Relaxed structures: La2PN

In La2PN, every La atom was replaced by Ti, Y, In or Lu. Each began in the structure of La2PN, and the atoms and the lattice relaxed within its symmetry.

In2PN (P4/mmm), unstable to distortion according to a learned potential, relaxed in PBE (VASP):
{"group": "P4/mmm", "cell": {"a": 3.665, "c": 5.184}, "sites": [["In", "1a", 0, 0, 0], ["In", "1d", 0.5, 0.5, 0.5], ["N", "1c", 0.5, 0.5, 0], ["P", "1b", 0, 0, 0.5]]}

Lu2PN (P4/mmm), held on the lattice of La2PN, relaxed in PBE (VASP):
{"group": "P4/mmm", "cell": {"a": 4.048, "c": 5.745}, "sites": [["Lu", "1a", 0, 0, 0], ["Lu", "1d", 0.5, 0.5, 0.5], ["N", "1c", 0.5, 0.5, 0], ["P", "1b", 0, 0, 0.5]]}
